Relaxed structures: In4PAsSb2

Hydrostatic pressure was applied to In4PAsSb2. The atoms and the lattice relaxed at each pressure.

In4PAsSb2 (R3m), relaxed in GAM (VASP):
{"group": "R3m", "cell": {"a": 4.555, "c": 44.679}, "sites": [["As", "3a", 0, 0, 0.2535], ["In", "3a", 0, 0, 0.1929], ["In", "3a", 0, 0, 0.437], ["In", "3a", 0, 0, 0.6809], ["In", "3a", 0, 0, 0.9398], ["P", "3a", 0, 0, 0.9978], ["Sb", "3a", 0, 0, 0.5019], ["Sb", "3a", 0, 0, 0.7462]]}

In4PAsSb2 (R3m), relaxed in r2SCAN+rVV10+SOC (our DFT code):
{"group": "R3m", "cell": {"a": 4.42, "c": 43.413}, "sites": [["As", "3a", 0, 0, 0.2535], ["In", "3a", 0, 0, 0.193], ["In", "3a", 0, 0, 0.4373], ["In", "3a", 0, 0, 0.6811], ["In", "3a", 0, 0, 0.939], ["P", "3a", 0, 0, 0.998], ["Sb", "3a", 0, 0, 0.5018], ["Sb", "3a", 0, 0, 0.7462]]}

In4PAsSb2 (R3m), relaxed in HSE06 (our DFT code):
{"group": "R3m", "cell": {"a": 4.437, "c": 43.592}, "sites": [["As", "3a", 0, 0, 0.2533], ["In", "3a", 0, 0, 0.1928], ["In", "3a", 0, 0, 0.4373], ["In", "3a", 0, 0, 0.6814], ["In", "3a", 0, 0, 0.939], ["P", "3a", 0, 0, 0.9979], ["Sb", "3a", 0, 0, 0.5018], ["Sb", "3a", 0, 0, 0.7464]]}

In4PAsSb2 (R3m), relaxed in r2SCANh+SOC (our DFT code):
{"group": "R3m", "cell": {"a": 4.426, "c": 43.498}, "sites": [["As", "3a", 0, 0, 0.2534], ["In", "3a", 0, 0, 0.1929], ["In", "3a", 0, 0, 0.4373], ["In", "3a", 0, 0, 0.6814], ["In", "3a", 0, 0, 0.9389], ["P", "3a", 0, 0, 0.9979], ["Sb", "3a", 0, 0, 0.5019], ["Sb", "3a", 0, 0, 0.7464]]}

In4PAsSb2 (R3m), relaxed in LDA (CP2K):
{"group": "R3m", "cell": {"a": 4.389, "c": 43.028}, "sites": [["As", "3a", 0, 0, 0.7465], ["In", "3a", 0, 0, 0.061], ["In", "3a", 0, 0, 0.3189], ["In", "3a", 0, 0, 0.5628], ["In", "3a", 0, 0, 0.8071], ["P", "3a", 0, 0, 0.0018], ["Sb", "3a", 0, 0, 0.2538], ["Sb", "3a", 0, 0, 0.4982]]}

In4PAsSb2 (R3m), at 0.5 GPa, relaxed in r2SCAN (our DFT code):
{"group": "R3m", "cell": {"a": 4.428, "c": 43.484}, "sites": [["As", "3a", 0, 0, 0.2535], ["In", "3a", 0, 0, 0.1929], ["In", "3a", 0, 0, 0.4373], ["In", "3a", 0, 0, 0.6813], ["In", "3a", 0, 0, 0.9389], ["P", "3a", 0, 0, 0.9979], ["Sb", "3a", 0, 0, 0.5019], ["Sb", "3a", 0, 0, 0.7463]]}

In4PAsSb2 (R3m), at 0.5 GPa, relaxed in PBEsol (our DFT code):
{"group": "R3m", "cell": {"a": 4.406, "c": 43.25}, "sites": [["As", "3a", 0, 0, 0.2537], ["In", "3a", 0, 0, 0.1931], ["In", "3a", 0, 0, 0.4373], ["In", "3a", 0, 0, 0.6809], ["In", "3a", 0, 0, 0.9391], ["P", "3a", 0, 0, 0.9981], ["Sb", "3a", 0, 0, 0.5018], ["Sb", "3a", 0, 0, 0.7461]]}

In4PAsSb2 (R3m), at 0.5 GPa, relaxed in GAM (VASP):
{"group": "R3m", "cell": {"a": 4.534, "c": 44.497}, "sites": [["As", "3a", 0, 0, 0.7464], ["In", "3a", 0, 0, 0.0602], ["In", "3a", 0, 0, 0.3191], ["In", "3a", 0, 0, 0.563], ["In", "3a", 0, 0, 0.807], ["P", "3a", 0, 0, 0.0022], ["Sb", "3a", 0, 0, 0.2538], ["Sb", "3a", 0, 0, 0.4981]]}

In4PAsSb2 (R3m), at 0.5 GPa, relaxed in r2SCAN+rVV10+SOC (our DFT code):
{"group": "R3m", "cell": {"a": 4.406, "c": 43.288}, "sites": [["As", "3a", 0, 0, 0.2536], ["In", "3a", 0, 0, 0.1931], ["In", "3a", 0, 0, 0.4373], ["In", "3a", 0, 0, 0.6811], ["In", "3a", 0, 0, 0.939], ["P", "3a", 0, 0, 0.998], ["Sb", "3a", 0, 0, 0.5018], ["Sb", "3a", 0, 0, 0.7461]]}

In4PAsSb2 (R3m), at 0.5 GPa, relaxed in HSE06 (our DFT code):
{"group": "R3m", "cell": {"a": 4.423, "c": 43.462}, "sites": [["As", "3a", 0, 0, 0.7466], ["In", "3a", 0, 0, 0.061], ["In", "3a", 0, 0, 0.3186], ["In", "3a", 0, 0, 0.5627], ["In", "3a", 0, 0, 0.8072], ["P", "3a", 0, 0, 0.0021], ["Sb", "3a", 0, 0, 0.2536], ["Sb", "3a", 0, 0, 0.4982]]}

In4PAsSb2 (R3m), at 0.5 GPa, relaxed in r2SCANh+SOC (our DFT code):
{"group": "R3m", "cell": {"a": 4.412, "c": 43.374}, "sites": [["As", "3a", 0, 0, 0.2534], ["In", "3a", 0, 0, 0.1929], ["In", "3a", 0, 0, 0.4373], ["In", "3a", 0, 0, 0.6813], ["In", "3a", 0, 0, 0.9389], ["P", "3a", 0, 0, 0.9979], ["Sb", "3a", 0, 0, 0.5018], ["Sb", "3a", 0, 0, 0.7463]]}

In4PAsSb2 (R3m), at 0.5 GPa, relaxed in LDA (CP2K):
{"group": "R3m", "cell": {"a": 4.375, "c": 42.905}, "sites": [["As", "3a", 0, 0, 0.2536], ["In", "3a", 0, 0, 0.193], ["In", "3a", 0, 0, 0.4372], ["In", "3a", 0, 0, 0.681], ["In", "3a", 0, 0, 0.9391], ["P", "3a", 0, 0, 0.9982], ["Sb", "3a", 0, 0, 0.5018], ["Sb", "3a", 0, 0, 0.7462]]}

In4PAsSb2 (R3m), at 1 GPa, relaxed in r2SCAN (our DFT code):
{"group": "R3m", "cell": {"a": 4.414, "c": 43.358}, "sites": [["As", "3a", 0, 0, 0.7465], ["In", "3a", 0, 0, 0.0611], ["In", "3a", 0, 0, 0.3188], ["In", "3a", 0, 0, 0.5627], ["In", "3a", 0, 0, 0.807], ["P", "3a", 0, 0, 0.0021], ["Sb", "3a", 0, 0, 0.2537], ["Sb", "3a", 0, 0, 0.4982]]}

In4PAsSb2 (R3m), at 1 GPa, relaxed in PBEsol (our DFT code):
{"group": "R3m", "cell": {"a": 4.392, "c": 43.121}, "sites": [["As", "3a", 0, 0, 0.7463], ["In", "3a", 0, 0, 0.0609], ["In", "3a", 0, 0, 0.3192], ["In", "3a", 0, 0, 0.5627], ["In", "3a", 0, 0, 0.8068], ["P", "3a", 0, 0, 0.0018], ["Sb", "3a", 0, 0, 0.254], ["Sb", "3a", 0, 0, 0.4982]]}

In4PAsSb2 (R3m), at 1 GPa, relaxed in GAM (VASP):
{"group": "R3m", "cell": {"a": 4.515, "c": 44.323}, "sites": [["As", "3a", 0, 0, 0.7464], ["In", "3a", 0, 0, 0.0602], ["In", "3a", 0, 0, 0.3192], ["In", "3a", 0, 0, 0.563], ["In", "3a", 0, 0, 0.807], ["P", "3a", 0, 0, 0.0021], ["Sb", "3a", 0, 0, 0.2539], ["Sb", "3a", 0, 0, 0.4981]]}

In4PAsSb2 (R3m), at 1 GPa, relaxed in r2SCAN+rVV10+SOC (our DFT code):
{"group": "R3m", "cell": {"a": 4.393, "c": 43.166}, "sites": [["As", "3a", 0, 0, 0.7464], ["In", "3a", 0, 0, 0.061], ["In", "3a", 0, 0, 0.319], ["In", "3a", 0, 0, 0.5627], ["In", "3a", 0, 0, 0.8069], ["P", "3a", 0, 0, 0.0019], ["Sb", "3a", 0, 0, 0.2539], ["Sb", "3a", 0, 0, 0.4982]]}

In4PAsSb2 (R3m), at 1 GPa, relaxed in HSE06 (our DFT code):
{"group": "R3m", "cell": {"a": 4.409, "c": 43.338}, "sites": [["As", "3a", 0, 0, 0.7466], ["In", "3a", 0, 0, 0.061], ["In", "3a", 0, 0, 0.3186], ["In", "3a", 0, 0, 0.5627], ["In", "3a", 0, 0, 0.8072], ["P", "3a", 0, 0, 0.002], ["Sb", "3a", 0, 0, 0.2537], ["Sb", "3a", 0, 0, 0.4982]]}

In4PAsSb2 (R3m), at 1 GPa, relaxed in r2SCANh+SOC (our DFT code):
{"group": "R3m", "cell": {"a": 4.399, "c": 43.253}, "sites": [["As", "3a", 0, 0, 0.2535], ["In", "3a", 0, 0, 0.1929], ["In", "3a", 0, 0, 0.4373], ["In", "3a", 0, 0, 0.6813], ["In", "3a", 0, 0, 0.939], ["P", "3a", 0, 0, 0.9979], ["Sb", "3a", 0, 0, 0.5018], ["Sb", "3a", 0, 0, 0.7463]]}

In4PAsSb2 (R3m), at 1 GPa, relaxed in LDA (CP2K):
{"group": "R3m", "cell": {"a": 4.362, "c": 42.784}, "sites": [["As", "3a", 0, 0, 0.2536], ["In", "3a", 0, 0, 0.193], ["In", "3a", 0, 0, 0.4372], ["In", "3a", 0, 0, 0.681], ["In", "3a", 0, 0, 0.9391], ["P", "3a", 0, 0, 0.9982], ["Sb", "3a", 0, 0, 0.5018], ["Sb", "3a", 0, 0, 0.7461]]}

In4PAsSb2 (R3m), at 1.5 GPa, relaxed in r2SCAN (our DFT code):
{"group": "R3m", "cell": {"a": 4.401, "c": 43.238}, "sites": [["As", "3a", 0, 0, 0.2535], ["In", "3a", 0, 0, 0.193], ["In", "3a", 0, 0, 0.4373], ["In", "3a", 0, 0, 0.6812], ["In", "3a", 0, 0, 0.939], ["P", "3a", 0, 0, 0.998], ["Sb", "3a", 0, 0, 0.5018], ["Sb", "3a", 0, 0, 0.7462]]}

In4PAsSb2 (R3m), at 1.5 GPa, relaxed in PBEsol (our DFT code):
{"group": "R3m", "cell": {"a": 4.378, "c": 42.998}, "sites": [["As", "3a", 0, 0, 0.2537], ["In", "3a", 0, 0, 0.1932], ["In", "3a", 0, 0, 0.4373], ["In", "3a", 0, 0, 0.6808], ["In", "3a", 0, 0, 0.9391], ["P", "3a", 0, 0, 0.9982], ["Sb", "3a", 0, 0, 0.5017], ["Sb", "3a", 0, 0, 0.746]]}

In4PAsSb2 (R3m), at 1.5 GPa, relaxed in GAM (VASP):
{"group": "R3m", "cell": {"a": 4.497, "c": 44.159}, "sites": [["As", "3a", 0, 0, 0.7464], ["In", "3a", 0, 0, 0.0602], ["In", "3a", 0, 0, 0.3192], ["In", "3a", 0, 0, 0.563], ["In", "3a", 0, 0, 0.807], ["P", "3a", 0, 0, 0.0021], ["Sb", "3a", 0, 0, 0.254], ["Sb", "3a", 0, 0, 0.4982]]}

In4PAsSb2 (R3m), at 1.5 GPa, relaxed in r2SCAN+rVV10+SOC (our DFT code):
{"group": "R3m", "cell": {"a": 4.38, "c": 43.05}, "sites": [["As", "3a", 0, 0, 0.2536], ["In", "3a", 0, 0, 0.1931], ["In", "3a", 0, 0, 0.4373], ["In", "3a", 0, 0, 0.681], ["In", "3a", 0, 0, 0.939], ["P", "3a", 0, 0, 0.9981], ["Sb", "3a", 0, 0, 0.5018], ["Sb", "3a", 0, 0, 0.746]]}

In4PAsSb2 (R3m), at 1.5 GPa, relaxed in HSE06 (our DFT code):
{"group": "R3m", "cell": {"a": 4.396, "c": 43.218}, "sites": [["As", "3a", 0, 0, 0.2534], ["In", "3a", 0, 0, 0.1929], ["In", "3a", 0, 0, 0.4373], ["In", "3a", 0, 0, 0.6813], ["In", "3a", 0, 0, 0.939], ["P", "3a", 0, 0, 0.998], ["Sb", "3a", 0, 0, 0.5018], ["Sb", "3a", 0, 0, 0.7463]]}

In4PAsSb2 (R3m), at 1.5 GPa, relaxed in r2SCANh+SOC (our DFT code):
{"group": "R3m", "cell": {"a": 4.386, "c": 43.137}, "sites": [["As", "3a", 0, 0, 0.7465], ["In", "3a", 0, 0, 0.061], ["In", "3a", 0, 0, 0.3187], ["In", "3a", 0, 0, 0.5627], ["In", "3a", 0, 0, 0.807], ["P", "3a", 0, 0, 0.002], ["Sb", "3a", 0, 0, 0.2538], ["Sb", "3a", 0, 0, 0.4982]]}

In4PAsSb2 (R3m), at 1.5 GPa, relaxed in LDA (CP2K):
{"group": "R3m", "cell": {"a": 4.35, "c": 42.668}, "sites": [["As", "3a", 0, 0, 0.2537], ["In", "3a", 0, 0, 0.193], ["In", "3a", 0, 0, 0.4372], ["In", "3a", 0, 0, 0.681], ["In", "3a", 0, 0, 0.9391], ["P", "3a", 0, 0, 0.9983], ["Sb", "3a", 0, 0, 0.5017], ["Sb", "3a", 0, 0, 0.7461]]}

In4PAsSb2 (R3m), at 2 GPa, relaxed in r2SCAN (our DFT code):
{"group": "R3m", "cell": {"a": 4.388, "c": 43.122}, "sites": [["As", "3a", 0, 0, 0.2536], ["In", "3a", 0, 0, 0.193], ["In", "3a", 0, 0, 0.4373], ["In", "3a", 0, 0, 0.6812], ["In", "3a", 0, 0, 0.939], ["P", "3a", 0, 0, 0.998], ["Sb", "3a", 0, 0, 0.5018], ["Sb", "3a", 0, 0, 0.7462]]}

In4PAsSb2 (R3m), at 2 GPa, relaxed in PBEsol (our DFT code):
{"group": "R3m", "cell": {"a": 4.365, "c": 42.879}, "sites": [["As", "3a", 0, 0, 0.2538], ["In", "3a", 0, 0, 0.1932], ["In", "3a", 0, 0, 0.4373], ["In", "3a", 0, 0, 0.6808], ["In", "3a", 0, 0, 0.9391], ["P", "3a", 0, 0, 0.9982], ["Sb", "3a", 0, 0, 0.5017], ["Sb", "3a", 0, 0, 0.7459]]}

In4PAsSb2 (R3m), at 2 GPa, relaxed in GAM (VASP):
{"group": "R3m", "cell": {"a": 4.479, "c": 44.005}, "sites": [["As", "3a", 0, 0, 0.7463], ["In", "3a", 0, 0, 0.0603], ["In", "3a", 0, 0, 0.3192], ["In", "3a", 0, 0, 0.563], ["In", "3a", 0, 0, 0.8069], ["P", "3a", 0, 0, 0.0021], ["Sb", "3a", 0, 0, 0.254], ["Sb", "3a", 0, 0, 0.4982]]}

In4PAsSb2 (R3m), at 2 GPa, relaxed in r2SCAN+rVV10+SOC (our DFT code):
{"group": "R3m", "cell": {"a": 4.368, "c": 42.939}, "sites": [["As", "3a", 0, 0, 0.7463], ["In", "3a", 0, 0, 0.061], ["In", "3a", 0, 0, 0.319], ["In", "3a", 0, 0, 0.5627], ["In", "3a", 0, 0, 0.8068], ["P", "3a", 0, 0, 0.0019], ["Sb", "3a", 0, 0, 0.254], ["Sb", "3a", 0, 0, 0.4982]]}

In4PAsSb2 (R3m), at 2 GPa, relaxed in HSE06 (our DFT code):
{"group": "R3m", "cell": {"a": 4.383, "c": 43.1}, "sites": [["As", "3a", 0, 0, 0.7465], ["In", "3a", 0, 0, 0.061], ["In", "3a", 0, 0, 0.3187], ["In", "3a", 0, 0, 0.5627], ["In", "3a", 0, 0, 0.8071], ["P", "3a", 0, 0, 0.002], ["Sb", "3a", 0, 0, 0.2538], ["Sb", "3a", 0, 0, 0.4982]]}

In4PAsSb2 (R3m), at 2 GPa, relaxed in r2SCANh+SOC (our DFT code):
{"group": "R3m", "cell": {"a": 4.374, "c": 43.027}, "sites": [["As", "3a", 0, 0, 0.2535], ["In", "3a", 0, 0, 0.193], ["In", "3a", 0, 0, 0.4374], ["In", "3a", 0, 0, 0.6812], ["In", "3a", 0, 0, 0.939], ["P", "3a", 0, 0, 0.998], ["Sb", "3a", 0, 0, 0.5018], ["Sb", "3a", 0, 0, 0.7462]]}

In4PAsSb2 (R3m), at 2 GPa, relaxed in LDA (CP2K):
{"group": "R3m", "cell": {"a": 4.338, "c": 42.557}, "sites": [["As", "3a", 0, 0, 0.2537], ["In", "3a", 0, 0, 0.193], ["In", "3a", 0, 0, 0.4372], ["In", "3a", 0, 0, 0.6809], ["In", "3a", 0, 0, 0.9391], ["P", "3a", 0, 0, 0.9983], ["Sb", "3a", 0, 0, 0.5017], ["Sb", "3a", 0, 0, 0.746]]}
